SnAu2F8 (P-1)

The starting structure is a calculated one from the Alexandria database (agm005953055).

How was it computed?
We optimised the atoms and lattice with plane-wave r2SCAN+D3(BJ) in our DFT code, keeping the symmetry. We then ran the hybrid HSE06+D3(BJ) (our DFT code) on the result. For comparison we relaxed it with rVV10 (our DFT code).

Computing times, on virtual CPUs of a shared AMD EPYC server
Method | k-points | One run
r2SCAN+D3(BJ) (our DFT code) | 5×4×4 | 76 s on 1 CPU
r2SCAN+D3(BJ) (VASP) | 5×4×4 | not given
rVV10 (our DFT code) | 5×4×4 | 46 s on 1 CPU
OFR2 (VASP) | 5×4×4 | not given
r2SCAN+D3(BJ)-ATM (our DFT code) | 5×4×4 | 1.9 min on 1 CPU
HISS (our DFT code) | 3×3×3 | 73 s on 1 CPU
HSE06+D3(BJ) (our DFT code) | 3×3×3 | 57 s on 1 CPU
One run is the wall time to compute the 11-atom cell from scratch, at fixed geometry with those k-points, plus any analysis of its bands, orbitals and charges, which differs between methods. Semilocal runs correct the energies, forces and stresses of HISS (our DFT code) and HSE06+D3(BJ) (our DFT code) for a coarse k-mesh, and a single run's time leaves them out.

The HSE06+D3(BJ) k-mesh is coarse, which can put its gap about 0.05 eV off.

What does the calculation predict?
Band gap (eV): r2SCAN+D3(BJ) gives 1.93, HSE06+D3(BJ) gives 3.12, rVV10 gives 1.40
Formation energy (eV/atom): r2SCAN+D3(BJ) gives −1.737, rVV10 gives −1.641
Volume per atom (Å³): r2SCAN+D3(BJ) gives 14.53, rVV10 gives 15.05
Bulk modulus (GPa): rVV10 gives 30
Shear modulus (GPa): rVV10 gives 11
Highest TO phonon at Γ (cm⁻¹): rVV10 gives 603

In r2SCAN+D3(BJ) the gap is nearly direct; the valence edge is mainly F p and Au d; the conduction edge is mainly Au d and F p.

What is known of its stability?
At 0 K, rVV10 finds no imaginary vibration at the zone centre.

Where are the atoms?
The crystal is triclinic (P-1). Its primitive cell in fractional coordinates:
a, b, c = 5.052, 5.726, 6.041 Å; α, β, γ = 94.16°, 107.44°, 103.97°
F 0.1897 0.7591 0.8866
F 0.8103 0.2409 0.1134
F 0.1954 0.2324 0.8507
F 0.8046 0.7676 0.1493
F 0.3152 0.5643 0.302
F 0.6848 0.4357 0.698
F 0.3394 0.085 0.2977
F 0.6606 0.915 0.7023
Sn 0 0 0
Au 0.2426 0.6524 0.5833
Au 0.7574 0.3476 0.4167

Sn has 6 F at 1.91 to 2.05 Å; Au has 3 F at 1.90 to 2.15 Å.